Relaxed structures: Na3PSe4

Films of Na3PSe4 with (100) faces were cut to different thicknesses. Each has the bulk's composition, and bare surfaces. Indices refer to the conventional cell of the ordered crystal (P-421c). The in-plane lattice was held at the bulk's, and all atoms relaxed.

The (100) surface of Na3PSe4 (P-421c), 7.4 Å film, relaxed in PBE (GPAW):
16
Lattice="7.3614 0 0 0 7.4228 0 0 0 19.4702" pbc="T T F"
Se 4.754 6.842 5.884
Se 2.055 1.938 6.379
Na 3.813 4.329 7.075
Na 7.201 0.23 7.349
P 3.578 0.589 7.348
Se 4.939 1.949 8.55
Na 0.618 3.366 8.657
Se 2.487 6.574 8.738
Se 6.168 4.56 10.733
Na 4.299 0.345 10.813
Se 1.258 1.763 10.921
P 7.259 3.122 12.123
Na 3.521 3.481 12.121
Na 0.133 6.805 12.395
Se 5.736 1.773 13.091
Se 1.073 4.292 13.586

The (100) surface of Na3PSe4 (P-421c), 11.0 Å film, relaxed in PBE (GPAW):
24
Lattice="7.3614 0 0 0 7.4228 0 0 0 23.1488" pbc="T T F"
Se 4.759 6.109 6.445
Se 2.189 1.311 6.605
P 3.602 0.023 7.778
Na 7.274 7.003 7.767
Na 3.603 3.752 7.871
Na 7.355 3.008 8.11
Se 5.011 1.34 8.973
Se 2.401 6.2 9.236
Se 6.216 4.989 10.111
Se 1.464 2.43 10.474
Na 3.681 0.499 11.574
P 0 3.726 11.574
Na 3.681 4.27 11.574
Na 0 7.413 11.574
Se 5.898 2.43 12.675
Se 1.145 4.989 13.038
Se 4.96 6.2 13.912
Se 2.351 1.34 14.175
Na 0.006 3.008 15.038
Na 3.758 3.752 15.278
P 3.759 0.023 15.37
Na 0.087 7.003 15.382
Se 5.173 1.311 16.544
Se 2.603 6.109 16.704

The (100) surface of Na3PSe4 (P-421c), 14.7 Å film, relaxed in PBE (GPAW):
32
Lattice="7.3614 0 0 0 7.4228 0 0 0 26.8275" pbc="T T F"
Se 4.783 6.109 6.428
Se 2.216 1.319 6.595
Na 7.295 7.008 7.74
P 3.623 0.021 7.763
Na 3.631 3.752 7.86
Na 0.019 3.026 8.117
Se 5.039 1.336 8.959
Se 2.421 6.192 9.212
Se 6.222 4.958 10.147
Se 1.495 2.437 10.467
Na 3.745 0.456 11.53
Na 0.079 7.413 11.51
P 0.038 3.714 11.607
Na 3.713 4.185 11.585
Se 6.004 2.413 12.775
Se 1.206 5.024 13.002
Se 4.886 6.11 13.825
Se 2.324 1.299 14.053
Na 0.032 6.95 15.242
P 3.719 7.42 15.221
Na 0.065 3.255 15.298
Na 3.76 3.721 15.318
Se 5.176 1.274 16.361
Se 2.541 6.177 16.681
Se 6.101 4.942 17.615
Se 1.358 2.375 17.869
Na 3.7 0.685 18.71
Na 7.312 7.382 18.968
P 7.304 3.691 19.065
Na 3.615 4.126 19.088
Se 5.896 2.393 20.233
Se 1.102 5.025 20.399

The (100) surface of Na3PSe4 (P-421c), 18.4 Å film, relaxed in PBE (GPAW):
40
Lattice="7.3614 0 0 0 7.4228 0 0 0 30.5062" pbc="T T F"
Se 4.756 6.108 6.426
Se 2.19 1.317 6.594
Na 7.269 7.003 7.737
P 3.597 0.019 7.762
Na 3.607 3.75 7.857
Na 7.357 3.018 8.115
Se 5.012 1.334 8.959
Se 2.394 6.19 9.211
Se 6.195 4.955 10.136
Se 1.466 2.433 10.468
Na 3.716 0.455 11.536
Na 0.043 7.414 11.505
P 0.011 3.716 11.601
Na 3.686 4.201 11.573
Se 5.966 2.415 12.764
Se 1.173 5.033 12.992
Se 4.88 6.139 13.857
Se 2.294 1.286 14.047
P 3.681 0.004 15.253
Na 0 3.296 15.253
Na 3.681 3.712 15.253
Na 0 7.032 15.253
Se 5.068 1.286 16.459
Se 2.481 6.139 16.649
Se 6.188 5.033 17.514
Se 1.396 2.415 17.743
P 7.351 3.716 18.906
Na 3.675 4.201 18.933
Na 3.645 0.455 18.971
Na 7.319 7.414 19.001
Se 5.895 2.433 20.038
Se 1.167 4.955 20.37
Se 4.967 6.19 21.295
Se 2.35 1.334 21.548
Na 0.004 3.018 22.392
Na 3.755 3.75 22.65
P 3.765 0.019 22.745
Na 0.093 7.003 22.769
Se 5.172 1.317 23.912
Se 2.606 6.108 24.081
